Trigonal NaPF4 from first principles

NaPF4 was built from NaSbF4 (R-3m; itself made from CaF2 by substitution) by replacing Sb by P.

Method
VASP relaxed the cell in r2SCAN, with PBE PAW potentials (F, Na_pv, P), a 520 eV cutoff, Gaussian smearing of 0.02 eV. That geometry also served for the hybrid HSE06@PBE (GPAW). A copy was also relaxed with LDA (VASP) and the machine-learned potential PET-MAD-S 1.6+D3(BJ).

Computing times, on virtual CPUs of a shared server
Method | k-points | One run
r2SCAN (VASP) | 7×7×7 | not given
r2SCAN (GPAW) | 7×7×7 | 3.3 min on 2 CPUs
LDA (VASP) | 7×7×7 | not given
SCAN (GPAW) | 7×7×7 | 4.6 min on 2 CPUs
HSE06@PBE (GPAW) | 4×4×4 | 1.8 min on 2 CPUs
PET-MAD-S 1.6+D3(BJ) | n/a | under 1 s on 1 CPU
One run is the wall time to compute the 6-atom cell from scratch, at fixed geometry with those k-points, plus any analysis of its bands, orbitals and charges, which differs between methods.

A machine-learned potential finds that this structure, once disturbed, distorts and gains at least 394 meV per atom. The formation energy's elemental references include orthorhombic P.

Properties
Band gap (eV): r2SCAN gives 3.41, HSE06@PBE gives 4.59, LDA gives 3.25
Formation energy (eV/atom): r2SCAN gives −2.114, LDA gives −2.267, PET-MAD-S 1.6+D3(BJ) gives −2.147
Volume per atom (Å³): r2SCAN gives 11.82, LDA gives 11.24, PET-MAD-S 1.6+D3(BJ) gives 11.76
Bulk modulus (GPa): LDA gives 78
Harmonic-mean hole mass (m_e): r2SCAN gives 3.30, LDA gives 3.47
Shear modulus (GPa): LDA gives 15
Debye temperature from elasticity (K): LDA gives 322

In r2SCAN the gap is direct; the valence edge is mainly F p and P s; the conduction edge is mainly P p and F p.

Stability
At 0 K, LDA finds it unstable, with imaginary vibration at the zone centre (down to 319i cm⁻¹).

Structure
Trigonal, R-3m (No. 166, hexagonal axes), with a = 3.837 Å, c = 16.682 Å
F 6c (0, 0, 0.1407), 6c (0, 0, 0.3893)
Na 3a (0, 0, 0)
P 3b (0, 0, 1/2)

Na has 8 F at 2.35 to 2.40 Å; P has 8 F at 1.85 to 2.26 Å.